Relaxed structures: Li9NS3

One point defect at a time was put into Li9NS3: N-on-S antisite; Cu interstitial. The perfect cell has 52 atoms. Its lattice was held, and the atoms relaxed.

Li9NS3 (Pm-3m), relaxed in r2SCAN+D4:
{"group": "Pm-3m", "cell": {"a": 5.465}, "sites": [["Li", "1a", 0, 0, 0], ["Li", "8g", 0.2835, 0.2835, 0.2835], ["N", "1b", 0.5, 0.5, 0.5], ["S", "3d", 0, 0, 0.5]]}

A neutral N-on-S antisite in Li9NS3 (Pm-3m), 52-atom cell, spin-polarized, relaxed in HSE06:
{"group": "I4/mmm", "cell": {"a": 10.928, "c": 10.928}, "sites": [["Li", "4d", 0, 0.5, 0.25], ["Li", "4e", 0, 0, 0.2734], ["Li", "16m", 0.1309, 0.1309, 0.1014], ["Li", "16m", 0.1454, 0.1454, 0.3921], ["Li", "32o", 0.1398, 0.3525, 0.1087], ["N", "2a", 0, 0, 0], ["N", "8h", 0.2456, 0.2456, 0], ["S", "2b", 0, 0, 0.5], ["S", "4c", 0, 0.5, 0], ["S", "16n", 0, 0.2466, 0.2509]]}

A neutral N-on-S antisite in Li9NS3 (Pm-3m), 52-atom cell, spin-polarized, relaxed in PBEsol:
{"group": "I4/mmm", "cell": {"a": 10.909, "c": 10.909}, "sites": [["Li", "4d", 0, 0.5, 0.25], ["Li", "4e", 0, 0, 0.2639], ["Li", "16m", 0.1246, 0.1246, 0.1012], ["Li", "16m", 0.1442, 0.1442, 0.3911], ["Li", "32o", 0.1385, 0.3514, 0.1095], ["N", "2a", 0, 0, 0], ["N", "8h", 0.2446, 0.2446, 0], ["S", "2b", 0, 0, 0.5], ["S", "4c", 0, 0.5, 0], ["S", "16n", 0, 0.2479, 0.2528]]}

A neutral N-on-S antisite in Li9NS3 (Pm-3m), 52-atom cell, spin-polarized, relaxed in r2SCAN:
{"group": "I4/mmm", "cell": {"a": 10.967, "c": 10.967}, "sites": [["Li", "4d", 0, 0.5, 0.25], ["Li", "4e", 0, 0, 0.2725], ["Li", "16m", 0.1303, 0.1303, 0.1014], ["Li", "16m", 0.1452, 0.1452, 0.3919], ["Li", "32o", 0.1397, 0.3525, 0.1088], ["N", "2a", 0, 0, 0], ["N", "8h", 0.2456, 0.2456, 0], ["S", "2b", 0, 0, 0.5], ["S", "4c", 0, 0.5, 0], ["S", "16n", 0, 0.2467, 0.2509]]}

A neutral N-on-S antisite in Li9NS3 (Pm-3m), 52-atom cell, spin-polarized, relaxed in r2SCAN+D4:
{"group": "I4/mmm", "cell": {"a": 10.929, "c": 10.929}, "sites": [["Li", "4d", 0, 0.5, 0.25], ["Li", "4e", 0, 0, 0.272], ["Li", "16m", 0.1303, 0.1303, 0.1013], ["Li", "16m", 0.1451, 0.1451, 0.3919], ["Li", "32o", 0.1397, 0.3526, 0.1089], ["N", "2a", 0, 0, 0], ["N", "8h", 0.2456, 0.2456, 0], ["S", "2b", 0, 0, 0.5], ["S", "4c", 0, 0.5, 0], ["S", "16n", 0, 0.2467, 0.2509]]}
